Relaxed structures: ZrSn2Se6

Sheets with different numbers of (001) layers were taken from layered ZrSn2Se6, stacked as in the bulk. Indices refer to the conventional cell of the ordered crystal (C2/m). On the hexagonal axes of the simpler crystal in which Zr and Sn aren't told apart, (001) is of the type {0001}. Each sheet stands free in vacuum, and its atoms and in-plane lattice relaxed.

A sheet of ZrSn2Se6 (C2/m), 1 layer, relaxed in PBE+D3(BJ) (VASP):
9
Lattice="10.1221 -0.0085 0 -0.7099 3.7325 0 0 0 16.1954" pbc="T T F"
Se 2.169 0.413 6.477
Se 8.728 1.66 6.5
Se 5.112 2.906 6.511
Zr 0 0 8.098
Sn 6.522 1.241 8.122
Sn 2.89 2.483 8.074
Se 4.3 0.818 9.685
Se 0.684 2.064 9.696
Se 7.243 3.311 9.718

A sheet of ZrSn2Se6 (C2/m), 2 layers, relaxed in PBE+D3(BJ) (VASP):
18
Lattice="10.1299 -0.0067 0 -0.7098 3.732 0 0 0 22.197" pbc="T T F"
Se 5.122 2.908 6.438
Se 2.15 0.409 6.459
Se 8.768 1.668 6.473
Sn 6.546 1.245 8.041
Sn 2.912 2.487 8.011
Zr 9.403 3.722 8.12
Se 4.319 0.822 9.624
Se 0.694 2.065 9.677
Se 7.222 3.307 9.672
Se 2.006 0.381 12.525
Se 8.534 1.623 12.52
Se 4.908 2.867 12.573
Zr 9.245 3.692 14.077
Sn 6.316 1.201 14.186
Sn 2.682 2.444 14.156
Se 0.46 2.021 15.724
Se 7.078 3.28 15.738
Se 4.105 0.781 15.759
